Computed properties of Cs2RbInI4 (P2/m)

The starting structure is a calculated one from the Alexandria database (agm004781666).

The geometry is from r2SCAN (our DFT code, 500 eV cutoff) under symmetry constraints. Single-point runs followed with the hybrid HSE06 (VASP) and WC+SOC (GPAW). Values from PBEsol (our DFT code) follow a separate relaxation.

Computing times, on virtual CPUs of a shared AMD EPYC server
Method | k-points | One run
r2SCAN (our DFT code) | 3×5×3 | 52 s on 1 CPU
PBEsol (our DFT code) | 3×5×3 | 34 s on 1 CPU
WC+SOC (GPAW) | 3×5×3 | not given
r2SCAN+rVV10 (our DFT code) | 3×5×3 | 40 s on 1 CPU
mBEEF (VASP) | 3×5×3 | not given
HSE06 (VASP) | 2×3×2 | not given
CAM-B3LYP (our DFT code) | 2×3×2 | 2.2 min on 1 CPU
One run is the wall time to compute the 8-atom cell from scratch, at fixed geometry with those k-points, plus any analysis of its bands, orbitals and charges, which differs between methods.

The formation energy's elemental references include the I2 molecule.

The crystal is monoclinic (P2/m). Its primitive cell in extended XYZ format, in Å:
8
Lattice="9.1568 0 0.0075 0 5.2913 0 -3.0563 0 8.6642" pbc="T T T"
Rb -1.528 2.646 4.332
In 3.05 0 4.336
I 0.062 0 6.324
I 6.038 0 2.347
I 1.582 2.646 2.376
I 4.518 2.646 6.296
Cs 0 0 0
Cs 4.578 2.646 0.004

Cs has 6 I at 3.82 to 3.90 Å; Rb has 6 I at 3.67 Å; In has 6 I at 3.59 to 3.60 Å.

Property | Method and value
Band gap (eV) | r2SCAN gives 3.26, HSE06 gives 3.66, PBEsol gives 2.75, WC+SOC gives 2.74
Formation energy (eV/atom) | r2SCAN gives −1.555, PBEsol gives −1.388
Volume per atom (Å³) | r2SCAN gives 52.49, PBEsol gives 49.46
Bulk modulus (GPa) | PBEsol gives 12
Long-wavelength refractive index | r2SCAN gives 1.79, PBEsol gives 1.88
Shear modulus (GPa) | PBEsol gives 5
Debye temperature from elasticity (K) | PBEsol gives 101

In r2SCAN the gap is indirect; the valence edge is mainly I p and In s; the conduction edge is mainly In p. CAM-B3LYP typically makes a semiconductor's gap 2.5 eV too wide. The hybrid CAM-B3LYP in our DFT code disagrees on the band gap, giving 6.30 eV.

At 0 K, r2SCAN finds a vibration that is very soft or unstable.